Relaxed structures: Hf3Ru4Al

In Hf3Ru4Al, a fraction x of the Hf atoms was replaced by Ti. Every composition used one cell of 8 atoms with 3 of these sites, and the atoms and the lattice relaxed.

Hf3Ru4Al (Pmmm), relaxed in r2SCAN (our DFT code):
{"group": "Pmmm", "cell": {"a": 3.206, "b": 4.461, "c": 8.942}, "sites": [["Al", "1c", 0, 0, 0.5], ["Hf", "1a", 0, 0, 0], ["Hf", "2r", 0, 0.5, 0.2615], ["Ru", "1f", 0.5, 0.5, 0], ["Ru", "1h", 0.5, 0.5, 0.5], ["Ru", "2s", 0.5, 0, 0.2554]]}

Hf3Ru4Al (Pmmm), relaxed in PBEsol (our DFT code):
{"group": "Pmmm", "cell": {"a": 3.191, "b": 4.434, "c": 8.893}, "sites": [["Al", "1c", 0, 0, 0.5], ["Hf", "1a", 0, 0, 0], ["Hf", "2r", 0, 0.5, 0.2611], ["Ru", "1f", 0.5, 0.5, 0], ["Ru", "1h", 0.5, 0.5, 0.5], ["Ru", "2s", 0.5, 0, 0.2551]]}

Hf3Ru4Al (Pmmm), relaxed in OFR2 (VASP):
{"group": "Pmmm", "cell": {"a": 3.19, "b": 4.433, "c": 8.893}, "sites": [["Al", "1c", 0, 0, 0.5], ["Hf", "1a", 0, 0, 0], ["Hf", "2r", 0, 0.5, 0.2613], ["Ru", "1f", 0.5, 0.5, 0], ["Ru", "1h", 0.5, 0.5, 0.5], ["Ru", "2s", 0.5, 0, 0.2549]]}

Hf3Ru4Al (Pmmm), relaxed in r2SCAN+SOC (our DFT code):
{"group": "Pmmm", "cell": {"a": 3.204, "b": 4.46, "c": 8.939}, "sites": [["Al", "1c", 0, 0, 0.5], ["Hf", "1a", 0, 0, 0], ["Hf", "2r", 0, 0.5, 0.2613], ["Ru", "1f", 0.5, 0.5, 0], ["Ru", "1h", 0.5, 0.5, 0.5], ["Ru", "2s", 0.5, 0, 0.2553]]}

Hf3Ru4Al (Pmmm), relaxed in HSE06 (our DFT code):
{"group": "Pmmm", "cell": {"a": 3.205, "b": 4.453, "c": 8.927}, "sites": [["Al", "1c", 0, 0, 0.5], ["Hf", "1a", 0, 0, 0], ["Hf", "2r", 0, 0.5, 0.2618], ["Ru", "1f", 0.5, 0.5, 0], ["Ru", "1h", 0.5, 0.5, 0.5], ["Ru", "2s", 0.5, 0, 0.2553]]}

Hf3Ru4Al (Pmmm), relaxed in LDA (SIESTA):
{"group": "Pmmm", "cell": {"a": 3.163, "b": 4.397, "c": 8.82}, "sites": [["Al", "1c", 0, 0, 0.5], ["Hf", "1a", 0, 0, 0], ["Hf", "2r", 0, 0.5, 0.2609], ["Ru", "1f", 0.5, 0.5, 0], ["Ru", "1h", 0.5, 0.5, 0.5], ["Ru", "2s", 0.5, 0, 0.2543]]}

Hf2TiRu4Al (Pmmm), relaxed in PBEsol (our DFT code):
{"group": "Pmmm", "cell": {"a": 3.146, "b": 4.379, "c": 8.793}, "sites": [["Al", "1c", 0, 0, 0.5], ["Hf", "2r", 0, 0.5, 0.256], ["Ru", "1f", 0.5, 0.5, 0], ["Ru", "1h", 0.5, 0.5, 0.5], ["Ru", "2s", 0.5, 0, 0.2466], ["Ti", "1a", 0, 0, 0]]}

Hf2TiRu4Al (Pmmm), relaxed in OFR2 (VASP):
{"group": "Pmmm", "cell": {"a": 3.147, "b": 4.381, "c": 8.797}, "sites": [["Al", "1c", 0, 0, 0.5], ["Hf", "2r", 0, 0.5, 0.2563], ["Ru", "1f", 0.5, 0.5, 0], ["Ru", "1h", 0.5, 0.5, 0.5], ["Ru", "2s", 0.5, 0, 0.2472], ["Ti", "1a", 0, 0, 0]]}

Hf2TiRu4Al (Pmmm), relaxed in r2SCAN+SOC (our DFT code):
{"group": "Pmmm", "cell": {"a": 3.159, "b": 4.404, "c": 8.845}, "sites": [["Al", "1c", 0, 0, 0.5], ["Hf", "2r", 0, 0.5, 0.2563], ["Ru", "1f", 0.5, 0.5, 0], ["Ru", "1h", 0.5, 0.5, 0.5], ["Ru", "2s", 0.5, 0, 0.2472], ["Ti", "1a", 0, 0, 0]]}

Hf2TiRu4Al (Pmmm), relaxed in HSE06 (our DFT code):
{"group": "Pmmm", "cell": {"a": 3.158, "b": 4.388, "c": 8.825}, "sites": [["Al", "1c", 0, 0, 0.5], ["Hf", "2r", 0, 0.5, 0.2564], ["Ru", "1f", 0.5, 0.5, 0], ["Ru", "1h", 0.5, 0.5, 0.5], ["Ru", "2s", 0.5, 0, 0.2464], ["Ti", "1a", 0, 0, 0]]}

Hf2TiRu4Al (Pmmm), relaxed in LDA (SIESTA):
{"group": "Pmmm", "cell": {"a": 3.123, "b": 4.346, "c": 8.725}, "sites": [["Al", "1c", 0, 0, 0.5], ["Hf", "2r", 0, 0.5, 0.2561], ["Ru", "1f", 0.5, 0.5, 0], ["Ru", "1h", 0.5, 0.5, 0.5], ["Ru", "2s", 0.5, 0, 0.2464], ["Ti", "1a", 0, 0, 0]]}

HfTi2Ru4Al (Pmmm), relaxed in r2SCAN (our DFT code):
{"group": "Pmmm", "cell": {"a": 3.117, "b": 4.352, "c": 8.711}, "sites": [["Al", "1c", 0, 0, 0.5], ["Hf", "1a", 0, 0, 0], ["Ru", "1f", 0.5, 0.5, 0], ["Ru", "1h", 0.5, 0.5, 0.5], ["Ru", "2s", 0.5, 0, 0.2573], ["Ti", "2r", 0, 0.5, 0.2634]]}

HfTi2Ru4Al (Pmmm), relaxed in PBEsol (our DFT code):
{"group": "Pmmm", "cell": {"a": 3.102, "b": 4.327, "c": 8.662}, "sites": [["Al", "1c", 0, 0, 0.5], ["Hf", "1a", 0, 0, 0], ["Ru", "1f", 0.5, 0.5, 0], ["Ru", "1h", 0.5, 0.5, 0.5], ["Ru", "2s", 0.5, 0, 0.2571], ["Ti", "2r", 0, 0.5, 0.263]]}

HfTi2Ru4Al (Pmmm), relaxed in r2SCAN+SOC (our DFT code):
{"group": "Pmmm", "cell": {"a": 3.116, "b": 4.352, "c": 8.711}, "sites": [["Al", "1c", 0, 0, 0.5], ["Hf", "1a", 0, 0, 0], ["Ru", "1f", 0.5, 0.5, 0], ["Ru", "1h", 0.5, 0.5, 0.5], ["Ru", "2s", 0.5, 0, 0.2572], ["Ti", "2r", 0, 0.5, 0.2632]]}

Ti3Ru4Al (Pmmm), relaxed in r2SCAN (our DFT code):
{"group": "Pmmm", "cell": {"a": 3.057, "b": 4.29, "c": 8.613}, "sites": [["Al", "1c", 0, 0, 0.5], ["Ru", "1f", 0.5, 0.5, 0], ["Ru", "1h", 0.5, 0.5, 0.5], ["Ru", "2s", 0.5, 0, 0.2487], ["Ti", "1a", 0, 0, 0], ["Ti", "2r", 0, 0.5, 0.2574]]}

Ti3Ru4Al (Pmmm), relaxed in PBEsol (our DFT code):
{"group": "Pmmm", "cell": {"a": 3.042, "b": 4.266, "c": 8.563}, "sites": [["Al", "1c", 0, 0, 0.5], ["Ru", "1f", 0.5, 0.5, 0], ["Ru", "1h", 0.5, 0.5, 0.5], ["Ru", "2s", 0.5, 0, 0.2483], ["Ti", "1a", 0, 0, 0], ["Ti", "2r", 0, 0.5, 0.257]]}

Ti3Ru4Al (Pmmm), relaxed in r2SCAN+SOC (our DFT code):
{"group": "Pmmm", "cell": {"a": 3.057, "b": 4.291, "c": 8.614}, "sites": [["Al", "1c", 0, 0, 0.5], ["Ru", "1f", 0.5, 0.5, 0], ["Ru", "1h", 0.5, 0.5, 0.5], ["Ru", "2s", 0.5, 0, 0.2488], ["Ti", "1a", 0, 0, 0], ["Ti", "2r", 0, 0.5, 0.2574]]}
